Relaxed structures: Li2GeMoO6

In Li2GeMoO6, every O atom was replaced by S or Se. Each began in the structure of Li2GeMoO6, and the atoms and the lattice relaxed within its symmetry.

Li2GeMoO6 (R-3), relaxed in r2SCAN (VASP):
{"group": "R-3", "cell": {"a": 5.009, "c": 13.082}, "sites": [["Ge", "3a", 0, 0, 0], ["Li", "6c", 0, 0, 0.2219], ["Mo", "3b", 0, 0, 0.5], ["O", "18f", 0.0072, 0.3899, 0.7515]]}

Li2GeMoS6 (R-3), unstable to distortion according to a learned potential, relaxed in PBEsol (VASP):
{"group": "R-3", "cell": {"a": 6.085, "c": 16.08}, "sites": [["Ge", "3a", 0, 0, 0], ["Li", "6c", 0, 0, 0.1846], ["Mo", "3b", 0, 0, 0.5], ["S", "18f", 0.0096, 0.6541, 0.2519]]}

Li2GeMoSe6 (R-3), unstable to distortion according to a learned potential, relaxed in PBEsol (VASP):
{"group": "R-3", "cell": {"a": 6.416, "c": 16.51}, "sites": [["Ge", "3a", 0, 0, 0], ["Li", "6c", 0, 0, 0.1718], ["Mo", "3b", 0, 0, 0.5], ["Se", "18f", 0.0095, 0.648, 0.0774]]}
